Relaxed structures from a DFT study of interstitial Si in GaN (P63mc)

They can include metastable forms and reference structures, such as a clean host or a free molecule. Learned potentials proposed many of the starting structures, and made any amorphous part.

A periodic cell (Ga36N36Si), relaxed in DD-RSH-CAM:
73
Lattice="9.5516 0 0 4.7758 8.2719 0 0 0 10.3689" pbc="T T T"
Ga 4.786 4.595 0.023
Si 9.823 1.703 1.717
N 3.314 1.826 1.918
N 6.328 1.823 1.907
N 11.139 4.543 1.944
N 7.954 4.641 1.903
N 6.433 7.246 1.925
N 12.772 7.379 1.945
N 4.788 4.586 1.967
N 9.591 7.326 1.954
Ga 4.814 0.898 2.579
Ga 3.213 3.643 2.59
Ga 6.417 3.649 2.575
Ga 4.813 6.423 2.593
Ga 7.991 6.413 2.58
Ga 11.189 6.405 2.566
Ga 1.947 0.717 2.713
Ga 7.653 0.811 2.817
Ga 9.489 4 2.818
N 8.936 2.192 2.996
N 4.763 0.911 4.531
N 3.208 3.674 4.539
N 6.391 3.667 4.533
N 4.791 6.422 4.542
N 11.163 6.427 4.513
N 7.962 6.456 4.532
N 1.644 0.895 4.604
N 7.821 0.797 4.732
N 9.59 3.867 4.732
Ga 9.499 1.873 4.95
Ga 6.31 1.849 5.229
Ga 3.203 1.85 5.203
Ga 4.802 4.584 5.176
Ga 7.922 4.647 5.229
Ga 11.223 4.641 5.235
Ga 6.368 7.338 5.203
Ga 9.572 7.344 5.173
Ga 12.738 7.267 5.238
N 9.537 1.844 7.047
N 3.205 1.849 7.132
N 6.32 1.86 7.147
N 4.783 4.589 7.136
N 7.914 4.622 7.146
N 6.366 7.325 7.131
N 9.567 7.34 7.128
N 11.199 4.615 7.157
N 12.744 7.291 7.16
Ga 7.927 0.896 7.618
Ga 9.554 3.715 7.612
Ga 1.597 0.914 7.653
Ga 4.767 0.904 7.779
Ga 3.206 3.673 7.793
Ga 6.359 3.679 7.796
Ga 4.787 6.414 7.793
Ga 7.966 6.447 7.78
Ga 11.148 6.429 7.813
N 1.626 0.905 9.598
N 7.889 0.886 9.562
N 9.551 3.773 9.553
N 4.776 0.903 9.718
N 3.197 3.672 9.745
N 6.375 3.678 9.745
N 4.79 6.433 9.745
N 7.974 6.451 9.719
N 11.16 6.43 9.761
Ga 9.493 1.885 9.879
Ga 3.185 1.82 10.333
Ga 6.371 1.823 10.327
Ga 7.98 4.608 10.325
Ga 11.133 4.575 10.332
Ga 6.384 7.369 10.337
Ga 12.752 7.382 10.334
Ga 9.564 7.35 10.364

A periodic cell (Ga36N36Si, charge +3, net moment 1 μB), relaxed in DD-RSH-CAM:
73
Lattice="9.5516 0 0 4.7758 8.2719 0 0 0 10.3689" pbc="T T T"
Ga 7.883 4.609 0.001
Ga 6.349 7.267 0
N 3.183 1.834 1.929
N 6.291 1.84 1.883
N 4.768 4.581 1.907
N 7.904 4.596 1.94
N 11.148 4.583 1.932
N 6.349 7.288 1.939
N 9.522 7.326 1.924
N 12.707 7.269 1.882
N 9.492 1.793 2.24
Ga 1.676 0.829 2.423
Ga 7.757 0.792 2.384
Ga 9.525 3.777 2.423
Ga 4.75 0.886 2.549
Ga 3.196 3.673 2.539
Ga 11.11 6.414 2.548
Ga 6.331 3.659 2.568
Ga 4.751 6.395 2.568
Ga 7.943 6.413 2.594
Si 9.414 1.746 4.024
N 7.966 0.915 4.402
N 4.784 0.891 4.505
N 1.398 0.96 4.47
N 9.501 3.47 4.479
N 3.23 3.696 4.477
N 6.364 3.655 4.515
N 4.762 6.428 4.515
N 7.937 6.412 4.544
N 11.13 6.448 4.503
Ga 3.284 1.876 5.122
Ga 11.238 4.658 5.119
Ga 6.377 1.839 5.153
Ga 4.801 4.601 5.157
Ga 7.933 4.551 5.173
Ga 6.323 7.339 5.172
Ga 9.527 7.332 5.171
Ga 12.749 7.349 5.152
Ga 10.58 2.434 6.071
N 3.128 1.793 7.119
N 6.359 1.81 7.092
N 4.746 4.569 7.101
N 7.936 4.571 7.121
N 11.084 4.553 7.116
N 6.343 7.331 7.12
N 9.525 7.327 7.105
N 12.715 7.344 7.093
N 9.572 1.842 7.489
Ga 4.772 0.882 7.741
Ga 6.333 3.652 7.741
Ga 4.747 6.402 7.741
Ga 7.938 6.413 7.744
Ga 11.117 6.434 7.74
Ga 7.921 0.887 7.758
Ga 3.18 3.663 7.772
Ga 1.633 0.775 7.954
Ga 9.453 3.772 7.959
N 4.754 0.893 9.683
N 7.923 0.888 9.747
N 3.165 3.657 9.706
N 6.347 3.662 9.684
N 4.761 6.409 9.684
N 7.941 6.415 9.693
N 11.117 6.414 9.684
N 1.596 0.873 9.868
N 9.521 3.69 9.872
Ga 9.518 1.81 10.194
Ga 6.317 1.837 10.304
Ga 4.763 4.579 10.329
Ga 9.529 7.331 10.332
Ga 12.717 7.296 10.303
Ga 3.212 1.837 10.351
Ga 11.164 4.607 10.353

A periodic cell (Ga36N36Si, charge +4), relaxed in HSE06:
73
Lattice="9.5516 0 0 4.7758 8.2719 0 0 0 10.3689" pbc="T T T"
Ga 7.879 4.603 0.018
Ga 6.341 7.264 0.016
N 3.195 1.837 1.936
N 6.311 1.839 1.876
N 4.77 4.581 1.921
N 11.157 4.59 1.938
N 9.522 7.326 1.902
N 12.717 7.288 1.876
N 7.921 4.587 1.968
N 6.351 7.306 1.967
N 9.516 1.806 2.346
Ga 7.792 0.812 2.402
Ga 1.667 0.858 2.391
Ga 9.546 3.757 2.401
Ga 4.773 0.878 2.525
Ga 3.2 3.676 2.545
Ga 11.115 6.437 2.525
Ga 6.335 3.655 2.572
Ga 4.75 6.4 2.572
Ga 7.951 6.418 2.598
Si 9.452 1.768 4.113
N 7.989 0.928 4.438
N 4.817 0.877 4.483
N 3.198 3.676 4.5
N 6.373 3.657 4.519
N 4.769 6.434 4.519
N 7.943 6.415 4.545
N 11.135 6.478 4.482
N 1.434 1.036 4.622
N 9.581 3.466 4.622
Ga 3.325 1.841 5.056
Ga 6.389 1.841 5.147
Ga 11.226 4.705 5.057
Ga 12.756 7.357 5.146
Ga 4.799 4.599 5.16
Ga 7.937 4.559 5.191
Ga 6.333 7.338 5.19
Ga 9.528 7.331 5.16
Ga 10.664 2.474 6.15
N 3.015 1.841 7.031
N 11.07 4.433 7.032
N 6.323 1.81 7.083
N 4.74 4.565 7.101
N 7.907 4.573 7.129
N 6.331 7.303 7.128
N 9.506 7.316 7.099
N 12.697 7.312 7.083
N 9.563 1.835 7.514
Ga 4.751 0.874 7.723
Ga 7.888 0.867 7.724
Ga 11.101 6.42 7.723
Ga 6.317 3.648 7.755
Ga 3.194 3.672 7.781
Ga 4.735 6.389 7.755
Ga 7.919 6.401 7.762
Ga 1.621 0.728 7.948
Ga 9.409 3.783 7.95
N 4.735 0.897 9.657
N 7.901 0.876 9.706
N 3.16 3.654 9.703
N 6.343 3.66 9.696
N 4.757 6.406 9.695
N 7.93 6.407 9.707
N 11.111 6.396 9.657
N 1.601 0.864 9.858
N 9.517 3.698 9.859
Ga 9.512 1.806 9.996
Ga 6.315 1.832 10.297
Ga 4.76 4.577 10.34
Ga 9.52 7.326 10.315
Ga 12.711 7.296 10.297
Ga 3.206 1.838 10.352
Ga 11.161 4.601 10.354

A periodic cell (Ga36N36Si, charge +4), relaxed in DD-RSH-CAM:
73
Lattice="9.5516 0 0 4.7758 8.2719 0 0 0 10.3689" pbc="T T T"
Ga 7.879 4.603 0.015
Ga 6.341 7.265 0.016
N 3.2 1.838 1.935
N 6.309 1.84 1.873
N 4.77 4.582 1.92
N 11.16 4.594 1.935
N 9.523 7.326 1.9
N 12.717 7.285 1.873
N 7.918 4.591 1.966
N 6.352 7.303 1.967
N 9.518 1.808 2.279
Ga 1.69 0.847 2.419
Ga 7.776 0.803 2.405
Ga 9.547 3.78 2.417
Ga 4.775 0.88 2.521
Ga 3.201 3.677 2.541
Ga 11.117 6.437 2.521
Ga 6.335 3.656 2.571
Ga 4.751 6.4 2.571
Ga 7.95 6.417 2.597
Si 9.453 1.771 4.082
N 7.999 0.934 4.415
N 4.83 0.877 4.481
N 3.198 3.676 4.499
N 6.375 3.659 4.52
N 4.772 6.436 4.52
N 7.943 6.415 4.548
N 11.142 6.489 4.481
N 1.438 1.039 4.571
N 9.587 3.466 4.574
Ga 3.339 1.841 5.05
Ga 11.231 4.716 5.051
Ga 6.4 1.844 5.153
Ga 4.8 4.601 5.16
Ga 7.94 4.556 5.195
Ga 6.332 7.342 5.194
Ga 9.53 7.332 5.16
Ga 12.764 7.365 5.152
Ga 10.681 2.481 6.129
N 3 1.838 7.022
N 11.06 4.424 7.024
N 6.328 1.805 7.09
N 4.738 4.563 7.101
N 7.918 4.565 7.134
N 6.33 7.316 7.134
N 9.503 7.314 7.095
N 12.696 7.319 7.09
N 9.558 1.831 7.445
Ga 4.744 0.873 7.715
Ga 7.905 0.878 7.749
Ga 11.096 6.414 7.716
Ga 6.319 3.648 7.753
Ga 3.188 3.669 7.775
Ga 4.736 6.39 7.753
Ga 7.918 6.399 7.76
Ga 1.57 0.749 7.968
Ga 9.403 3.727 7.968
N 4.73 0.897 9.652
N 7.916 0.885 9.732
N 3.159 3.653 9.699
N 6.341 3.66 9.695
N 4.756 6.405 9.695
N 7.929 6.407 9.706
N 11.109 6.392 9.653
N 1.582 0.871 9.877
N 9.514 3.678 9.877
Ga 9.503 1.801 10.227
Ga 3.199 1.835 10.35
Ga 6.311 1.831 10.292
Ga 4.758 4.576 10.337
Ga 11.156 4.598 10.35
Ga 9.518 7.325 10.309
Ga 12.708 7.294 10.292

A periodic cell (Ga36N36Si, charge +2), relaxed in r2SCAN:
73
Lattice="9.5516 0 0 4.7758 8.2719 0 0 0 10.3689" pbc="T T T"
Ga 4.755 4.614 0.004
Si 1.648 0.889 1.683
N 3.185 1.907 1.726
N 6.305 7.321 1.726
N 9.651 1.776 1.91
N 6.391 1.85 1.934
N 7.958 4.568 1.933
N 11.116 4.616 1.942
N 9.512 7.373 1.929
N 12.701 7.363 1.943
N 4.758 4.606 1.952
Ga 4.77 0.964 2.477
Ga 3.15 3.686 2.536
Ga 7.916 6.416 2.477
Ga 4.75 6.46 2.538
Ga 7.991 0.915 2.567
Ga 9.568 3.649 2.567
Ga 6.349 3.685 2.567
Ga 11.104 6.454 2.569
Ga 2.45 0.417 3.758
N 7.926 0.948 4.513
N 4.646 0.968 4.498
N 3.128 3.721 4.507
N 6.325 3.705 4.512
N 9.513 3.697 4.516
N 4.717 6.466 4.509
N 7.857 6.527 4.503
N 11.083 6.473 4.514
Ga 6.336 1.872 5.14
Ga 4.731 4.625 5.129
Ga 7.918 4.61 5.14
Ga 9.436 1.909 5.24
Ga 11.088 4.643 5.155
Ga 9.518 7.378 5.169
Ga 12.672 7.384 5.154
N 1.563 0.938 5.315
Ga 3.275 2.067 5.418
Ga 6.222 7.16 5.424
N 6.328 1.862 7.083
N 4.737 4.617 7.074
N 7.916 4.614 7.084
N 11.091 4.63 7.1
N 9.503 7.379 7.1
N 12.68 7.38 7.098
N 9.445 1.9 7.217
N 3.212 1.92 7.317
N 6.314 7.285 7.323
Ga 1.547 0.944 7.366
Ga 6.321 3.7 7.739
Ga 4.802 0.917 7.777
Ga 7.888 0.93 7.77
Ga 9.506 3.733 7.77
Ga 3.141 3.795 7.788
Ga 4.652 6.41 7.788
Ga 7.975 6.408 7.779
Ga 11.096 6.462 7.753
N 4.809 0.918 9.696
N 7.925 0.923 9.71
N 6.337 3.698 9.698
N 9.534 3.716 9.712
N 3.153 3.782 9.694
N 4.679 6.418 9.694
N 7.982 6.412 9.699
N 11.109 6.462 9.703
N 1.603 0.922 10.169
Ga 3.263 1.943 10.15
Ga 6.325 7.245 10.15
Ga 6.364 1.867 10.347
Ga 9.472 1.892 10.262
Ga 7.935 4.59 10.348
Ga 9.533 7.368 10.345
Ga 11.11 4.641 10.363
Ga 12.687 7.367 10.363

A periodic cell (Ga36N36Si, charge +2), relaxed in DD-RSH-CAM:
73
Lattice="9.5516 0 0 4.7758 8.2719 0 0 0 10.3689" pbc="T T T"
Ga 3.217 1.839 0.006
Ga 7.84 4.62 0.021
Ga 11.162 4.621 0.005
Ga 6.33 7.235 0.02
N 3.21 1.836 1.924
N 6.322 1.833 1.929
N 4.735 4.569 1.927
N 7.858 4.611 1.925
N 11.157 4.616 1.924
N 6.334 7.253 1.924
N 9.516 7.329 1.921
N 12.713 7.312 1.927
Ga 1.661 0.821 2.38
N 9.548 1.834 2.39
Ga 9.503 3.782 2.377
Ga 7.872 0.866 2.473
Ga 4.767 0.889 2.569
Ga 3.16 3.661 2.567
Ga 6.314 3.661 2.583
Ga 4.738 6.392 2.583
Ga 7.933 6.415 2.596
Ga 11.116 6.439 2.568
N 1.593 0.861 4.32
Si 9.601 1.862 4.261
N 9.504 3.701 4.319
N 4.802 0.902 4.526
N 8.056 0.974 4.483
N 3.151 3.655 4.523
N 6.342 3.667 4.534
N 4.757 6.413 4.533
N 7.941 6.42 4.546
N 11.144 6.465 4.525
Ga 3.185 1.793 5.066
Ga 7.942 4.566 5.132
Ga 11.108 4.618 5.061
Ga 6.335 7.349 5.133
Ga 6.403 1.841 5.151
Ga 4.745 4.576 5.158
Ga 9.533 7.34 5.156
Ga 12.758 7.379 5.15
Ga 10.413 2.337 6.362
N 3.037 1.788 7.092
N 6.331 1.807 7.101
N 11.029 4.491 7.09
N 4.707 4.554 7.107
N 7.896 4.564 7.11
N 6.311 7.312 7.111
N 9.501 7.321 7.103
N 12.693 7.333 7.102
Ga 4.74 0.885 7.728
Ga 6.298 3.644 7.748
Ga 4.715 6.388 7.747
Ga 7.909 6.403 7.725
Ga 11.098 6.417 7.728
Ga 7.854 0.857 7.82
Ga 3.142 3.651 7.763
N 9.534 1.826 7.913
Ga 1.681 0.686 8.032
Ga 9.397 3.872 8.032
N 4.742 0.896 9.673
N 3.14 3.65 9.694
N 6.319 3.651 9.694
N 4.732 6.401 9.693
N 7.925 6.412 9.673
N 11.108 6.414 9.673
N 7.865 0.864 9.795
N 1.628 0.836 9.926
N 9.499 3.746 9.925
Ga 9.517 1.815 9.952
Ga 4.733 4.568 10.344
Ga 9.514 7.329 10.328
Ga 6.305 1.827 10.356
Ga 12.697 7.302 10.354

A periodic cell (Ga36N36Si, charge +3, atomic moments summing to 0.8 μB), relaxed in r2SCAN:
73
Lattice="9.5516 0 0 4.7758 8.2719 0 0 0 10.3689" pbc="T T T"
Ga 7.864 4.611 0.017
Ga 6.334 7.26 0.015
N 3.183 1.836 1.94
N 6.284 1.842 1.899
N 4.752 4.578 1.919
N 11.143 4.593 1.94
N 6.336 7.273 1.95
N 9.51 7.327 1.933
N 12.7 7.277 1.898
N 7.88 4.601 1.951
N 9.497 1.8 2.232
Ga 1.679 0.815 2.421
Ga 7.755 0.8 2.42
Ga 9.511 3.794 2.421
Ga 4.746 0.885 2.567
Ga 3.181 3.673 2.557
Ga 6.314 3.659 2.588
Ga 4.736 6.391 2.587
Ga 7.933 6.414 2.614
Ga 11.1 6.423 2.566
Si 9.451 1.775 4.071
N 1.433 0.946 4.449
N 7.987 0.933 4.43
N 4.782 0.889 4.522
N 9.5 3.517 4.454
N 3.206 3.689 4.494
N 6.354 3.658 4.533
N 4.755 6.427 4.532
N 11.121 6.457 4.52
N 7.925 6.411 4.561
Ga 3.246 1.85 5.104
Ga 11.192 4.65 5.102
Ga 6.374 1.84 5.17
Ga 4.78 4.596 5.17
Ga 7.929 4.551 5.187
Ga 6.316 7.343 5.186
Ga 9.514 7.332 5.186
Ga 12.743 7.355 5.169
Ga 10.636 2.471 6.153
N 3.091 1.798 7.122
N 6.339 1.807 7.108
N 11.063 4.534 7.122
N 4.73 4.567 7.111
N 7.917 4.566 7.136
N 6.323 7.328 7.135
N 9.504 7.324 7.119
N 12.697 7.339 7.108
N 9.548 1.835 7.502
Ga 4.749 0.879 7.752
Ga 7.904 0.884 7.783
Ga 6.314 3.648 7.758
Ga 3.171 3.667 7.79
Ga 4.727 6.397 7.757
Ga 7.919 6.409 7.759
Ga 11.097 6.429 7.752
Ga 1.595 0.763 7.987
Ga 9.419 3.755 7.99
N 4.739 0.893 9.692
N 3.151 3.656 9.717
N 6.332 3.659 9.699
N 4.745 6.408 9.698
N 7.929 6.414 9.705
N 11.104 6.413 9.693
N 7.916 0.892 9.766
N 1.578 0.872 9.899
N 9.505 3.685 9.9
Ga 6.308 1.833 10.32
Ga 9.503 1.808 10.303
Ga 4.749 4.579 10.342
Ga 9.516 7.331 10.343
Ga 12.702 7.301 10.318
Ga 3.2 1.837 10.364
Ga 11.151 4.608 10.364
